Relaxed structures: NiZnSb

A uniaxial stress strained NiZnSb along [111]. Positive strain is tensile. Indices refer to the conventional cell of the ordered crystal (F-43m). The atoms and the rest of the lattice relaxed, so that the only stress is the imposed one.

NiZnSb (F-43m), +0.5% uniaxial strain along [111], relaxed in PBEsol (GPAW):
{"group": "R3m", "cell": {"a": 4.128, "c": 10.179}, "sites": [["Ni", "3a", 0, 0, 0.0001], ["Sb", "3a", 0, 0, 0.2494], ["Zn", "3a", 0, 0, 0.7506]]}

NiZnSb (F-43m), +1% uniaxial strain along [111], relaxed in PBEsol (GPAW):
{"group": "R3m", "cell": {"a": 4.121, "c": 10.23}, "sites": [["Ni", "3a", 0, 0, 0.9999], ["Sb", "3a", 0, 0, 0.7513], ["Zn", "3a", 0, 0, 0.2488]]}

NiZnSb (F-43m), +1.5% uniaxial strain along [111], relaxed in PBEsol (GPAW):
{"group": "R3m", "cell": {"a": 4.114, "c": 10.281}, "sites": [["Ni", "3a", 0, 0, 0.0002], ["Sb", "3a", 0, 0, 0.2481], ["Zn", "3a", 0, 0, 0.7517]]}

NiZnSb (F-43m), +1.5% uniaxial strain along [111], other dimensions held, relaxed in PBEsol (GPAW):
{"group": "R3m", "cell": {"a": 4.135, "c": 10.281}, "sites": [["Ni", "3a", 0, 0, 0.0001], ["Sb", "3a", 0, 0, 0.2486], ["Zn", "3a", 0, 0, 0.7513]]}
